Orthorhombic MnNi5Ga6 from first principles

MnNi5Ga6 was derived from MnCo5Ga6 (Immm) by replacing Co by Ni.

PBEsol: plane-wave DFT, gave the structure
HSE06: hybrid DFT, at the PBEsol geometry
PET-OMat-S: machine-learned potential, relaxed for itself

Computing times, on virtual CPUs of a shared AMD EPYC server
Method | k-points | One run
PBEsol | 8×8×8 | 2.1 min on 2 CPUs
r2SCAN | 8×8×8 | 95 s on 2 CPUs
HSE06 | 8×8×8 | 2.3 min on 16 CPUs
HSE03 | 8×8×8 | 2.1 min on 16 CPUs
PET-OMat-S | n/a | under 1 s on 1 CPU
PBEsol+DMFT (w2dynamics) | 8×8×8 | not given
One run is the wall time to compute the 12-atom cell from scratch, at fixed geometry with those k-points, plus any analysis of its bands, orbitals and charges, which differs between methods. DMFT's k-points and times are for primitive cells, which can have fewer atoms, and one run covers its bands and all the iterations of its loop.

The formation energy's elemental references include antiferromagnetic fcc Mn. HSE06 tends to make a metal's bands too wide and its moments too large, so a GGA is often nearer to measurement. The density of states is a broadened average over interpolated bands, and can be 20% or more from the value at the Fermi level itself. Bulk MnNi5Ga6 was computed with parallel spins. At its relaxed geometry under PBEsol, the lower of two antiparallel starts ends about 25 meV per magnetic atom lower, so the moment, gap and stability given are not the ground state's.

The crystal is orthorhombic (Immm). Its primitive cell in POSCAR format:
MnNi5Ga6
1.0
-4.0006 0 0
0 5.9327 0
2.0003 -2.9663 -6.0555
Mn Ni Ga
1 5 6
Direct
0 0 0
0 0.5 0
0.6745 0.6745 0.3489
0.3255 0.3255 0.6511
0.331 0.831 0.6621
0.669 0.169 0.3379
0.5 0.7433 0
0.5 0.2567 0
0.8351 0.0875 0.6701
0.1649 0.9125 0.3299
0.8351 0.5826 0.6701
0.1649 0.4174 0.3299

Property | PBEsol | HSE06 | PET-OMat-S
Formation energy (eV/atom) | −0.346 | n/a | −0.304
Spin moment per atom (μB) | 0.15 | 0.31 | n/a
Volume per atom (Å³) | 11.98 | n/a | 12.43
Bulk modulus (GPa) | n/a | n/a | 140
Density of states within 0.4 eV of E_F (states/eV per atom) | 0.55 | 0.31 | n/a

It has no band gap in PBEsol, and the states at the Fermi level are mainly Ni d and Mn d. It has none in HSE06 or HSE03 either. Dynamical mean-field theory (PBEsol+DMFT in w2dynamics; U = 6 eV and J = 0.76 eV on Mn d; U = 8.5 eV and J = 0.93 eV on Ni d) describes the paramagnet at 600 K. Such results depend on U and J. The paramagnet is a metal whose quasiparticles are damped, so its mass enhancement is rough. It has a mass enhancement of 2.4 and unscreened d moments of up to 1.7 μB.

At 0 K, PET-OMat-S finds no imaginary vibration in a supercell of 48 atoms.